Relaxed structures: TiVC

Films of TiVC with (11-20) faces were cut to different thicknesses. Each has the bulk's composition, and bare surfaces. The in-plane lattice was held at the bulk's, and all atoms relaxed.

TiVC (R3m), relaxed in r2SCAN (VASP):
{"group": "R3m", "cell": {"a": 3.003, "c": 13.856}, "sites": [["C", "3a", 0, 0, 0.5049], ["Ti", "3a", 0, 0, 0.7506], ["V", "3a", 0, 0, 0.2445]]}

The (11-20) surface of TiVC (R3m), 4.5 Å film, relaxed in r2SCAN (VASP):
9
Lattice="4.9334 0.0111 0 -1.8385 4.865 0 0 0 15.9842" pbc="T T F"
C 2.521 0.01 6.53
Ti 0.768 1.082 6.585
V 2.32 3.853 6.859
V 3.151 1.197 7.992
C 1.554 2.377 7.992
Ti -0.156 3.615 7.992
V 2.32 3.853 9.125
Ti 0.768 1.082 9.4
C 2.521 0.01 9.454

The (11-20) surface of TiVC (R3m), 4.5 Å film, relaxed in PBEsol (Quantum ESPRESSO):
9
Lattice="4.8733 0.001 0 -1.826 4.8318 0 0 0 15.9842" pbc="T T F"
C 2.491 0.009 6.54
Ti 0.758 1.088 6.571
V 2.29 3.8 6.87
V 3.114 1.184 7.992
C 1.515 2.346 7.992
Ti -0.166 3.592 7.992
V 2.29 3.8 9.114
C 2.491 0.009 9.444
Ti 0.758 1.088 9.413

The (11-20) surface of TiVC (R3m), 6.0 Å film, relaxed in r2SCAN (VASP):
12
Lattice="4.9334 0.0111 0 -1.8385 4.865 0 0 0 17.4762" pbc="T T F"
Ti 0.84 1.124 6.475
C 0.71 4.867 6.479
V 2.342 3.93 6.931
C 1.536 2.398 7.91
V 3.121 1.154 8.003
Ti -0.184 3.589 8.023
Ti 0.735 1.157 9.453
V 2.202 3.586 9.473
C 0.617 4.831 9.566
V 3.261 1.497 10.545
C 1.629 2.434 10.998
Ti -0.079 3.556 11.001

The (11-20) surface of TiVC (R3m), 6.0 Å film, relaxed in PBEsol (Quantum ESPRESSO):
12
Lattice="4.8733 0.001 0 -1.826 4.8318 0 0 0 17.4762" pbc="T T F"
Ti 0.82 1.139 6.485
C 0.671 4.815 6.501
V 2.315 3.892 6.922
C 1.525 2.381 7.921
V 3.087 1.13 8.004
Ti -0.189 3.557 8.041
Ti 0.724 1.141 9.435
V 2.174 3.546 9.472
C 0.612 4.797 9.555
V 3.228 1.476 10.554
C 1.584 2.399 10.975
Ti -0.093 3.555 10.991

The (11-20) surface of TiVC (R3m), 7.5 Å film, relaxed in r2SCAN (VASP):
15
Lattice="4.9334 0.0111 0 -1.8385 4.865 0 0 0 18.9683" pbc="T T F"
C 2.563 0.023 6.481
Ti 0.884 1.164 6.456
V 2.358 3.972 6.928
C 1.553 2.397 7.927
V 3.155 1.143 8.016
Ti -0.186 3.604 7.967
Ti 0.733 1.133 9.484
V 2.159 3.577 9.484
C 0.584 4.821 9.484
V 3.155 1.143 10.953
C 1.553 2.397 11.041
Ti -0.186 3.604 11.002
V 2.358 3.972 12.04
C 2.563 0.023 12.487
Ti 0.884 1.164 12.512

The (11-20) surface of TiVC (R3m), 7.5 Å film, relaxed in PBEsol (Quantum ESPRESSO):
15
Lattice="4.8733 0.001 0 -1.826 4.8318 0 0 0 18.9683" pbc="T T F"
C 2.527 0.013 6.508
Ti 0.849 1.162 6.482
V 2.334 3.918 6.927
C 1.532 2.378 7.941
V 3.115 1.136 8.024
Ti -0.189 3.578 7.983
Ti 0.718 1.127 9.484
V 2.136 3.542 9.484
C 0.578 4.788 9.484
V 3.115 1.136 10.944
C 1.532 2.378 11.028
Ti -0.189 3.578 10.985
V 2.334 3.918 12.041
C 2.527 0.013 12.46
Ti 0.849 1.162 12.486
